Relaxed structures: ScPtPdZn

Films of ScPtPdZn with (100) faces were cut to different thicknesses. Each has the bulk's composition, and bare surfaces. The in-plane lattice was held at the bulk's, and all atoms relaxed.

The (100) surface of ScPtPdZn (I-4m2), 4.1 Å film, relaxed in r2SCAN (VASP):
8
Lattice="7.3472 0 0 0 4.1334 0 0 0 15.0422" pbc="T T F"
Pd 5.926 0 6.325
Zn 0.168 2.067 6.436
Sc 3.28 2.067 6.39
Pt 1.646 0 6.931
Pt 5.32 2.067 8.111
Zn 3.842 0 8.606
Sc 6.953 0 8.652
Pd 2.253 2.067 8.718

The (100) surface of ScPtPdZn (I-4m2), 4.1 Å film, relaxed in PBEsol (VASP):
8
Lattice="7.3475 0 0 0 4.0842 0 0 0 15.0422" pbc="T T F"
Pd 5.922 0 6.348
Zn 0.17 2.042 6.442
Sc 3.284 2.042 6.393
Pt 1.644 0 6.936
Pt 5.318 2.042 8.106
Zn 3.844 0 8.6
Sc 6.958 0 8.65
Pd 2.249 2.042 8.694

The (100) surface of ScPtPdZn (I-4m2), 6.1 Å film, relaxed in r2SCAN (VASP):
12
Lattice="7.3472 0 0 0 4.1334 0 0 0 17.0845" pbc="T T F"
Zn 0.094 2.067 6.303
Sc 3.585 2.067 6.357
Pt 1.793 0 6.591
Pd 5.611 0 6.579
Zn 3.666 0 8.542
Sc 7.313 0 8.542
Pd 1.934 2.067 8.542
Pt 5.329 2.067 8.542
Pt 1.793 0 10.493
Pd 5.611 0 10.505
Sc 3.585 2.067 10.727
Zn 0.094 2.067 10.781

The (100) surface of ScPtPdZn (I-4m2), 6.1 Å film, relaxed in PBEsol (VASP):
12
Lattice="7.3475 0 0 0 4.0842 0 0 0 17.0845" pbc="T T F"
Zn 0.073 2.042 6.34
Sc 3.599 2.042 6.375
Pt 1.793 0 6.618
Pd 5.592 0 6.608
Zn 3.673 0 8.542
Sc 7.319 0 8.542
Pd 1.954 2.042 8.542
Pt 5.351 2.042 8.542
Pt 1.793 0 10.467
Pd 5.592 0 10.476
Zn 0.073 2.042 10.744
Sc 3.599 2.042 10.71

The (100) surface of ScPtPdZn (I-4m2), 8.2 Å film, relaxed in r2SCAN (VASP):
16
Lattice="7.3472 0 0 0 4.1334 0 0 0 19.1267" pbc="T T F"
Zn 0.107 2.067 6.261
Sc 3.538 2.067 6.349
Pd 5.685 0 6.509
Pt 1.772 0 6.601
Zn 3.684 0 8.433
Pt 5.424 2.067 8.427
Sc 7.331 0 8.55
Pd 1.846 2.067 8.62
Pd 5.52 0 10.507
Sc 3.658 2.067 10.577
Pt 1.751 0 10.7
Zn 0.01 2.067 10.694
Pt 5.446 2.067 12.526
Pd 2.012 2.067 12.618
Sc 7.212 0 12.778
Zn 3.781 0 12.865

The (100) surface of ScPtPdZn (I-4m2), 8.2 Å film, relaxed in PBEsol (VASP):
16
Lattice="7.3475 0 0 0 4.0842 0 0 0 19.1267" pbc="T T F"
Zn 0.091 2.042 6.307
Sc 3.562 2.042 6.387
Pt 1.776 0 6.634
Pd 5.651 0 6.561
Zn 3.677 0 8.466
Pt 5.44 2.042 8.461
Sc 7.337 0 8.555
Pd 1.857 2.042 8.617
Pd 5.531 0 10.51
Sc 3.663 2.042 10.572
Pt 1.766 0 10.666
Zn 0.003 2.042 10.661
Pt 5.45 2.042 12.493
Pd 1.977 2.042 12.566
Sc 7.235 0 12.74
Zn 3.765 0 12.82
